Orthorhombic WCrO6 from first principles

This crystal was built from WMoO6 (Cmm2; itself made from WO3 by substitution) by replacing Mo by Cr.

We optimised the atoms and lattice with plane-wave PBE in VASP, keeping the symmetry. We then ran PBE+U (GPAW; U = 3.7 eV on Cr 3d) and LAK (VASP) on the result. For comparison we relaxed it with the machine-learned potential PET-OMAD-S.

Computing times, on virtual CPUs of a shared server
Method | k-points | One run
PBE (VASP) | 4×4×7 | not given
PBE+U (GPAW) | 4×4×7 | 6.2 min on 4 CPUs
LAK (VASP) | 4×4×7 | not given
PET-OMAD-S | n/a | under 1 s on 1 CPU
One run is the wall time to compute the 16-atom cell from scratch, at fixed geometry with those k-points, plus any analysis of its bands, orbitals and charges, which differs between methods.

A machine-learned potential finds that this structure, once disturbed, distorts and gains at least 12 meV per atom. The properties listed below are for a state with no moment on Cr. Spin-orbit coupling is left out of the properties listed below, though the crystal holds W.

Property | Method and value
Band gap (eV) | PBE gives 0.88, PBE+U gives 1.01, LAK gives 1.08
Formation energy (eV/atom) | PBE gives −1.800
Volume per atom (Å³) | PBE gives 13.62, PET-OMAD-S gives 13.05
Harmonic-mean electron mass (m_e) | LAK gives 1.162

In PBE the gap is direct; the valence edge is mainly O p; the conduction edge is mainly Cr d.

At 0 K, PET-OMAD-S finds it unstable, with imaginary vibration at the zone centre (down to 78i cm⁻¹).

Orthorhombic, Cmm2 (No. 35), with a = 10.652 Å, b = 10.752 Å, c = 3.807 Å
O 4e (0, 0.2544, 0.489), 4d (0.2552, 0, 0.485), 8f (0.1292, 0.1202, 0.989), 8f (0.3721, 0.1198, 0.998)
Cr 4d (0.2781, 0, 0.069)
W 4e (0, 0.2243, 0.983)

Cr has 3 O at 1.60 to 1.65 Å; W has 6 O at 1.77 to 2.16 Å.